Relaxed structures: SiSn

Films of SiSn with (100) faces were cut to different thicknesses. Hydrogen caps every broken bond. The in-plane lattice was held at the bulk's, and all atoms relaxed.

SiSn (C2), relaxed in HSE06:
{"group": "C2", "cell": {"a": 13.196, "b": 5.978, "c": 9.406, "beta": 134.32}, "sites": [["Si", "2b", 0, 0.6877, 0.5], ["Si", "4c", 0.1236, 0.1484, 0.3317], ["Si", "4c", 0.192, 0.8835, 0.5762], ["Sn", "2a", 0, 0.9408, 0], ["Sn", "4c", 0.0786, 0.4005, 0.7693], ["Sn", "4c", 0.2043, 0.6283, 0.1195]]}

SiSn (C2), relaxed in PBEsol:
{"group": "C2", "cell": {"a": 13.161, "b": 5.969, "c": 9.381, "beta": 134.3}, "sites": [["Si", "2b", 0, 0.6894, 0.5], ["Si", "4c", 0.1241, 0.1484, 0.3327], ["Si", "4c", 0.1918, 0.8828, 0.5755], ["Sn", "2a", 0, 0.943, 0], ["Sn", "4c", 0.0784, 0.4002, 0.7682], ["Sn", "4c", 0.2036, 0.6274, 0.1194]]}

SiSn (C2), relaxed in r2SCAN+rVV10:
{"group": "C2", "cell": {"a": 13.169, "b": 5.969, "c": 9.388, "beta": 134.3}, "sites": [["Si", "2b", 0, 0.6886, 0.5], ["Si", "4c", 0.1239, 0.1484, 0.3323], ["Si", "4c", 0.1919, 0.8832, 0.5758], ["Sn", "2a", 0, 0.9417, 0], ["Sn", "4c", 0.0786, 0.4004, 0.7689], ["Sn", "4c", 0.204, 0.6278, 0.1194]]}

The (100) surface of SiSn (C2), 3.8 Å film, hydrogen-capped, relaxed in HSE06:
20
Lattice="5.9781 0 0 0 9.4055 0 0 0 18.8056" pbc="T T F"
H 0.944 7.586 6.689
H 2.959 5.7 6.783
H 0.735 1.105 7.211
H 2.089 3.085 7.293
Sn 2.061 6.81 7.728
H 4.554 3.989 7.869
H 4.941 9.198 7.876
Si 1.204 2.2 8.102
Si 5.453 3.515 8.959
Sn 3.736 8.646 8.966
Si 2.464 1.282 9.846
Sn 0.747 5.557 9.84
Si 4.193 2.597 10.703
H 1.565 0.808 10.937
H 1.952 5.005 10.93
Sn 5.05 7.393 11.078
H 5.078 1.712 11.513
H 3.724 3.693 11.594
H 5.948 8.503 12.023
H 3.933 6.616 12.117

The (100) surface of SiSn (C2), 3.8 Å film, hydrogen-capped, relaxed in PBEsol:
20
Lattice="5.9686 0 0 0 9.3808 0 0 0 18.8056" pbc="T T F"
H 0.943 7.54 6.722
H 2.983 5.651 6.807
H 0.706 1.081 7.208
H 2.08 3.083 7.294
Sn 2.086 6.773 7.756
H 4.949 9.21 7.841
H 4.524 4.023 7.872
Si 1.18 2.19 8.105
Sn 3.752 8.64 8.948
Si 5.428 3.513 8.963
Si 2.443 1.272 9.843
Sn 0.768 5.525 9.858
Si 4.165 2.594 10.701
H 1.54 0.762 10.934
H 1.965 4.955 10.965
Sn 5.07 7.392 11.049
H 5.064 1.702 11.511
H 3.691 3.703 11.598
H 5.967 8.514 11.999
H 3.927 6.625 12.083

The (100) surface of SiSn (C2), 3.8 Å film, hydrogen-capped, relaxed in r2SCAN:
20
Lattice="5.9883 0 0 0 9.42 0 0 0 18.8056" pbc="T T F"
H 0.942 7.586 6.7
H 2.975 5.722 6.778
H 0.759 1.111 7.201
H 2.096 3.097 7.313
Sn 2.072 6.82 7.736
H 4.554 3.991 7.857
H 4.933 9.244 7.874
Si 1.204 2.205 8.105
Si 5.45 3.513 8.948
Sn 3.739 8.674 8.971
Sn 0.745 5.55 9.835
Si 2.456 1.292 9.858
Si 4.198 2.599 10.7
H 1.56 0.814 10.948
H 1.939 4.98 10.931
Sn 5.066 7.405 11.07
H 5.09 1.707 11.493
H 3.753 3.694 11.604
H 5.969 8.503 12.028
H 3.936 6.638 12.106

The (100) surface of SiSn (C2), 8.5 Å film, hydrogen-capped, relaxed in HSE06:
30
Lattice="5.9781 0 0 0 9.4055 0 0 0 23.5155" pbc="T T F"
H 1.041 7.473 6.533
H 3.18 5.723 6.668
H 0.641 0.993 7.465
H 4.604 0.132 7.552
H 2.017 2.949 7.579
Sn 2.173 6.748 7.602
H 4.503 3.923 7.935
Si 1.084 2.089 8.368
Sn 3.726 8.752 8.801
Si 5.343 3.503 9.096
Sn 0.853 5.532 9.74
Si 2.393 1.153 10.077
Sn 5.464 7.742 10.75
Si 3.968 2.742 10.853
Si 1.116 0.094 11.758
Sn 2.656 4.797 11.758
Si 3.968 6.852 12.663
Sn 5.464 1.852 12.765
Si 2.393 8.441 13.438
Sn 0.853 4.062 13.776
Si 5.343 6.091 14.42
Sn 3.726 0.842 14.714
Si 1.084 7.505 15.147
H 4.503 5.671 15.581
Sn 2.173 2.846 15.913
H 2.017 6.645 15.936
H 4.604 0.056 15.964
H 0.641 8.601 16.05
H 3.18 3.871 16.848
H 1.041 2.121 16.982

The (100) surface of SiSn (C2), 8.5 Å film, hydrogen-capped, relaxed in PBEsol:
30
Lattice="5.9686 0 0 0 9.3808 0 0 0 23.5155" pbc="T T F"
H 1.063 7.446 6.529
H 3.206 5.679 6.717
H 0.628 0.978 7.456
H 4.638 0.144 7.576
H 2.018 2.961 7.589
Sn 2.181 6.723 7.629
H 4.46 3.932 7.926
Si 1.069 2.087 8.371
Sn 3.725 8.735 8.814
Si 5.313 3.494 9.092
Sn 0.838 5.512 9.747
Si 2.379 1.154 10.079
Sn 5.454 7.725 10.76
Si 3.953 2.733 10.853
Si 1.116 0.094 11.758
Sn 2.646 4.784 11.758
Si 3.953 6.836 12.663
Sn 5.454 1.844 12.756
Si 2.379 8.415 13.437
Sn 0.838 4.056 13.768
Si 5.313 6.075 14.424
Sn 3.725 0.834 14.701
Si 1.069 7.482 15.144
H 4.46 5.637 15.59
H 4.638 0.044 15.94
Sn 2.181 2.846 15.887
H 2.018 6.608 15.927
H 0.628 8.59 16.06
H 3.206 3.89 16.798
H 1.063 2.123 16.987

The (100) surface of SiSn (C2), 8.5 Å film, hydrogen-capped, relaxed in r2SCAN:
30
Lattice="5.9883 0 0 0 9.42 0 0 0 23.5155" pbc="T T F"
H 1.043 7.484 6.531
H 3.188 5.746 6.654
H 4.588 0.149 7.539
H 0.655 0.988 7.472
H 2.018 2.951 7.585
Sn 2.177 6.758 7.601
H 4.507 3.912 7.937
Si 1.089 2.089 8.374
Sn 3.731 8.77 8.797
Si 5.35 3.497 9.098
Sn 0.851 5.534 9.735
Si 2.4 1.157 10.083
Sn 5.48 7.757 10.742
Si 3.977 2.742 10.859
Si 1.123 0.094 11.758
Sn 2.662 4.804 11.758
Si 3.977 6.867 12.656
Sn 5.48 1.852 12.774
Si 2.4 8.452 13.433
Sn 0.851 4.075 13.78
Si 5.35 6.112 14.418
Sn 3.731 0.839 14.719
Si 1.089 7.52 15.141
H 4.507 5.697 15.578
Sn 2.177 2.851 15.915
H 2.018 6.658 15.93
H 4.588 0.04 15.977
H 0.655 8.621 16.043
H 3.188 3.863 16.861
H 1.043 2.125 16.985

The (100) surface of SiSn (C2), 13.2 Å film, hydrogen-capped, relaxed in HSE06:
40
Lattice="5.9781 0 0 0 9.4055 0 0 0 28.2255" pbc="T T F"
H 1.055 7.631 6.522
H 3.079 5.751 6.663
H 0.651 1.017 7.395
H 2.064 2.935 7.622
Sn 2.118 6.819 7.597
H 4.739 0.033 7.695
H 4.551 3.945 7.803
Si 1.079 2.076 8.348
Sn 3.741 8.707 8.885
Si 5.33 3.518 9.004
Sn 0.784 5.577 9.711
Si 2.363 1.121 10.071
Si 3.925 2.771 10.739
Sn 5.401 7.701 10.92
Sn 2.641 4.837 11.674
Si 1.123 0.064 11.8
Sn 5.435 1.871 12.611
Si 3.895 6.802 12.862
Sn 0.794 4.089 13.623
Si 2.304 8.423 13.601
Sn 3.783 0.896 14.603
Si 5.293 5.968 14.625
Si 0.906 7.589 15.364
Sn 2.446 3.115 15.615
Si 4.112 4.921 16.425
Sn 5.63 0.149 16.551
Sn 2.412 6.69 17.306
Si 0.936 2.215 17.487
Si 5.353 3.865 18.154
Sn 3.773 8.814 18.515
Si 2.341 1.467 19.221
Sn 0.752 5.684 19.34
Si 4.068 2.91 19.877
H 1.562 1.041 20.422
H 1.75 4.953 20.531
H 5.053 2.051 20.604
Sn 5.107 7.572 20.628
H 3.64 3.968 20.83
H 0.09 8.641 21.562
H 4.044 6.76 21.704

The (100) surface of SiSn (C2), 13.2 Å film, hydrogen-capped, relaxed in PBEsol:
40
Lattice="5.9686 0 0 0 9.3808 0 0 0 28.2255" pbc="T T F"
H 1.072 7.61 6.529
H 3.098 5.709 6.714
H 0.634 0.985 7.401
H 2.068 2.927 7.627
Sn 2.123 6.796 7.63
H 4.776 0.038 7.725
H 4.514 3.952 7.798
Si 1.066 2.064 8.355
Sn 3.743 8.687 8.906
Si 5.306 3.506 9.003
Sn 0.774 5.553 9.728
Si 2.352 1.119 10.08
Si 3.917 2.757 10.742
Sn 5.392 7.68 10.939
Sn 2.644 4.822 11.677
Si 1.126 0.063 11.806
Sn 5.421 1.857 12.615
Si 3.882 6.786 12.871
Sn 0.783 4.084 13.616
Si 2.292 8.397 13.601
Sn 3.767 0.889 14.61
Si 5.276 5.957 14.624
Si 0.897 7.567 15.355
Sn 2.437 3.116 15.611
Si 4.11 4.91 16.419
Sn 5.628 0.151 16.549
Sn 2.407 6.673 17.286
Si 0.932 2.215 17.484
Si 5.336 3.853 18.146
Sn 3.758 8.8 18.498
Si 2.322 1.467 19.222
Sn 0.759 5.666 19.32
Si 4.05 2.909 19.87
H 1.53 1.021 20.427
H 1.791 4.934 20.5
H 5.052 2.045 20.598
Sn 5.107 7.557 20.595
H 3.619 3.987 20.824
H 0.114 8.645 21.511
H 4.057 6.743 21.697

The (100) surface of SiSn (C2), 13.2 Å film, hydrogen-capped, relaxed in r2SCAN:
40
Lattice="5.9883 0 0 0 9.42 0 0 0 28.2255" pbc="T T F"
H 1.061 7.641 6.509
H 3.087 5.767 6.652
H 0.669 1.019 7.389
H 2.07 2.94 7.633
Sn 2.121 6.829 7.592
H 4.731 0.047 7.686
H 4.559 3.936 7.794
Si 1.084 2.075 8.349
Sn 3.745 8.722 8.882
Si 5.336 3.512 8.997
Sn 0.78 5.579 9.702
Si 2.366 1.121 10.074
Si 3.931 2.77 10.734
Sn 5.413 7.713 10.915
Sn 2.647 4.844 11.667
Si 1.127 0.063 11.802
Sn 5.443 1.872 12.61
Si 3.9 6.814 12.861
Sn 0.794 4.097 13.619
Si 2.307 8.433 13.602
Sn 3.788 0.897 14.606
Si 5.301 5.98 14.624
Si 0.906 7.599 15.365
Sn 2.449 3.122 15.615
Si 4.121 4.93 16.423
Sn 5.641 0.149 16.558
Sn 2.418 6.7 17.31
Si 0.937 2.223 17.492
Si 5.36 3.873 18.151
Sn 3.774 8.834 18.523
Si 2.341 1.481 19.228
Sn 0.751 5.691 19.344
Si 4.078 2.918 19.876
H 1.565 1.058 20.432
H 1.737 4.946 20.539
H 5.065 2.054 20.593
Sn 5.115 7.584 20.634
H 3.663 3.975 20.836
H 0.093 8.646 21.573
H 4.055 6.773 21.716

The (100) surface of SiSn (C2), 13.2 Å film, hydrogen-capped, relaxed in r2SCAN+rVV10:
40
Lattice="5.9688 0 0 0 9.3883 0 0 0 28.2255" pbc="T T F"
H 1.042 7.626 6.543
H 3.067 5.744 6.662
H 0.679 1.009 7.385
H 2.075 2.937 7.646
Sn 2.11 6.805 7.612
H 4.728 0.051 7.701
H 4.53 3.933 7.801
Si 1.082 2.067 8.351
Sn 3.74 8.691 8.894
Si 5.312 3.499 8.999
Sn 0.777 5.554 9.718
Si 2.355 1.115 10.081
Si 3.919 2.758 10.74
Sn 5.397 7.685 10.926
Sn 2.643 4.825 11.674
Si 1.125 0.061 11.808
Sn 5.425 1.862 12.615
Si 3.887 6.791 12.864
Sn 0.79 4.083 13.618
Si 2.299 8.404 13.604
Sn 3.774 0.894 14.607
Si 5.283 5.961 14.622
Si 0.903 7.574 15.361
Sn 2.441 3.114 15.611
Si 4.11 4.915 16.417
Sn 5.627 0.152 16.551
Sn 2.413 6.68 17.299
Si 0.935 2.219 17.486
Si 5.34 3.861 18.144
Sn 3.761 8.811 18.508
Si 2.327 1.477 19.226
Sn 0.756 5.674 19.331
Si 4.066 2.91 19.875
H 1.546 1.043 20.424
H 1.743 4.926 20.524
H 5.059 2.04 20.579
Sn 5.095 7.559 20.613
H 3.663 3.967 20.841
H 0.083 8.621 21.564
H 4.027 6.738 21.682
